Relaxed structures: CdGeAs2

In CdGeAs2, every Cd atom was replaced by Mg, Zn or Pb. Each began in the structure of CdGeAs2, and the atoms and the lattice relaxed within its symmetry.

CdGeAs2 (I-42d), relaxed in N12 (VASP):
{"group": "I-42d", "cell": {"a": 5.949, "c": 11.298}, "sites": [["As", "8d", 0.2223, 0.75, 0.625], ["Cd", "4a", 0, 0, 0], ["Ge", "4b", 0, 0, 0.5]]}

MgGeAs2 (I-42d), relaxed in N12 (VASP):
{"group": "I-42d", "cell": {"a": 5.922, "c": 11.047}, "sites": [["As", "8d", 0.2263, 0.75, 0.625], ["Ge", "4b", 0, 0, 0.5], ["Mg", "4a", 0, 0, 0]]}

ZnGeAs2 (I-42d), relaxed in N12 (VASP):
{"group": "I-42d", "cell": {"a": 5.658, "c": 11.167}, "sites": [["As", "8d", 0.2487, 0.75, 0.625], ["Ge", "4b", 0, 0, 0.5], ["Zn", "4a", 0, 0, 0]]}

PbGeAs2 (Fdd2), relaxed in N12 (VASP) (doubtful: it relaxed to a cell whose proportions differ from the given one's by over 8%):
{"group": "Fdd2", "cell": {"a": 8.285, "b": 10.281, "c": 9.771}, "sites": [["As", "16b", 0.0145, 0.2828, 0.1467], ["Ge", "8a", 0, 0, 0.7509], ["Pb", "8a", 0, 0, 0.2058]]}

ZnGeAs2 (Fdd2), held on the lattice of CdGeAs2, relaxed in PBEsol (GPAW):
{"group": "Fdd2", "cell": {"a": 8.4, "b": 8.401, "c": 11.33}, "sites": [["As", "16b", 0.001, 0.249, 0.625], ["Ge", "8a", 0, 0, 0.5], ["Zn", "8a", 0, 0, 0]]}

ZnGeAs2 (started in Fdd2), held on the lattice of CdGeAs2, relaxed in N12 (VASP):
{"group": "I-42d", "cell": {"a": 5.953, "c": 11.298}, "sites": [["As", "8d", 0.2444, 0.75, 0.625], ["Ge", "4b", 0, 0, 0.5], ["Zn", "4a", 0, 0, 0]]}

ZnGeAs2 (started in Fdd2), held on the lattice of CdGeAs2, relaxed in r2SCAN (VASP):
{"group": "I-42d", "cell": {"a": 5.985, "c": 11.306}, "sites": [["As", "8d", 0.2447, 0.75, 0.625], ["Ge", "4b", 0, 0, 0.5], ["Zn", "4a", 0, 0, 0]]}
